Li4Cl2IBr (I-4)

Li4Cl2IBr was modelled from Ag2ClBr (I-42d) by replacing 50% of the Br by I in an ordered pattern, then replacing Ag by Li.

HSE06: hybrid DFT (VASP), gave the structure
PET-OMAD-S+D3(BJ): machine-learned potential, relaxed for itself
ωB97X: hybrid DFT (VASP), at the HSE06 geometry

Computing times, on virtual CPUs of a shared Intel Xeon server
Method | k-points | One run
HSE06 (VASP) | 3×3×3 | 3 min on 6 CPUs
r2SCAN (VASP) | 6×6×6 | 8 min on 4 CPUs
ωB97X (VASP) | 3×3×3 | 3 min on 4 CPUs
PET-OMAD-S+D3(BJ) | n/a | under 1 s on 1 CPU
One run is the wall time to compute the 8-atom cell from scratch, at fixed geometry with those k-points, plus any analysis of its bands, orbitals and charges, which differs between methods. Semilocal runs correct the energies, forces and stresses of HSE06 (VASP) for a coarse k-mesh, and a single run's time leaves them out.

Spin-orbit coupling is left out of the properties listed below, though the crystal holds I. The formation energy's elemental references include the Br2 molecule and the I2 molecule. ωB97X is a long-range-corrected hybrid that was fitted to molecules, and leaves out a solid's screening. ωB97X typically makes a semiconductor's gap 4.2 eV too wide. The HSE06 k-mesh is coarse, which can put its gap about 0.05 eV off.

Property | Method and value
Band gap (eV) | HSE06 gives 5.82, ωB97X gives 10.11
Formation energy (eV/atom) | HSE06 gives −1.748, PET-OMAD-S+D3(BJ) gives −1.757
Volume per atom (Å³) | HSE06 gives 24.40, PET-OMAD-S+D3(BJ) gives 22.47
Bulk modulus (GPa) | PET-OMAD-S+D3(BJ) gives 24

In HSE06 the gap is nearly direct; the conduction edge is mainly Cl s, Br s and Li s.

At 0 K, PET-OMAD-S+D3(BJ) finds no imaginary vibration in a supercell of 64 atoms.

The crystal is tetragonal (I-4). Its primitive cell in JSON:
{"lattice_angstrom": [[-2.9109, 2.9109, -5.7601], [2.9109, -2.9109, -5.7601], [-2.9109, -2.9109, 5.7601]], "species": ["Cl", "Cl", "I", "Br", "Li", "Li", "Li", "Li"], "fractional": [[0.25, 0.75, 0.5], [0.5, 0.5, 0.0], [0.75, 0.25, 0.5], [0.0, 0.0, 0.0], [0.3539, 0.4063, 0.5231], [0.1692, 0.6461, 0.0524], [0.8832, 0.8308, 0.4769], [0.5937, 0.1168, 0.9476]]}